SrSnSe2 (P4/mmm)

SrSnSe2 was modelled from SrSnS2 (Cm) by replacing S by Se, then relaxing it anew from a structure of space group P4/mmm.

How was it computed?
r2SCAN: meta-GGA DFT (VASP), gave the structure
HSE06: hybrid DFT (VASP), at the r2SCAN geometry
PBEsol: plane-wave DFT (VASP), relaxed for itself

Computing times, on virtual CPUs of a shared Intel Xeon server
Method | k-points | One run
r2SCAN (VASP) | 7×7×5 | 72 s on 1 CPU
PBEsol (VASP) | 7×7×5 | 40 s on 1 CPU
HSE06 (VASP) | 4×4×3 | 3.1 min on 4 CPUs
RPA@r2SCAN (VASP) | n/a | 1.9 h on 8 CPUs
One run is the wall time to compute the 4-atom cell from scratch, at fixed geometry with those k-points, plus any analysis of its bands, orbitals and charges, which differs between methods. The RPA's time for a cell covers about twenty starts of its program, on the primitive cell and several k-meshes, which count as one run.

A machine-learned potential finds that this structure, once disturbed, distorts and gains at least 10 meV per atom.

What does the calculation predict?
Property | r2SCAN | HSE06 | PBEsol
Band gap (eV) | 0.20 | 0.38 | 0.00
Formation energy (eV/atom) | −1.389 | n/a | −1.256
Volume per atom (Å³) | 29.16 | n/a | 28.14
Bulk modulus (GPa) | 49 | n/a | 51
Shear modulus (GPa) | 27 | n/a | 26
Debye temperature from elasticity (K) | 246 | n/a | 242

The r2SCAN gap is so narrow that the bands may be crossed or inverted. Local-orbital vdW-DF in the program SIESTA disagrees on the volume per atom, giving 31.40 Å³.

What is known of its stability?
At 0 K, PBEsol finds it unstable, with imaginary vibration at the zone centre (down to 51i cm⁻¹). In r2SCAN another structure, of space group Cm, lies 13 meV/atom lower. The RPA's numerical error is about 5 meV per atom in a crystal with a clear gap and 15 in one without, or at times three times that, so it doesn't resolve smaller differences. In RPA@r2SCAN (VASP), at the r2SCAN geometry, this crystal's formation energy from the elements is −1.382 eV/atom, and another structure, of space group Cm, lies 10 meV/atom lower.

Where are the atoms?
The crystal is tetragonal (P4/mmm). Its primitive cell in POSCAR format:
SrSnSe2
1.0
4.3554 0 0
0 4.3554 0
0 0 6.1486
Se Sr Sn
2 1 1
Direct
0 0 0.5
0.5 0.5 0
0 0 0
0.5 0.5 0.5

Sr has 6 Se at 3.07 to 3.08 Å; Sn has 6 Se at 3.07 to 3.08 Å.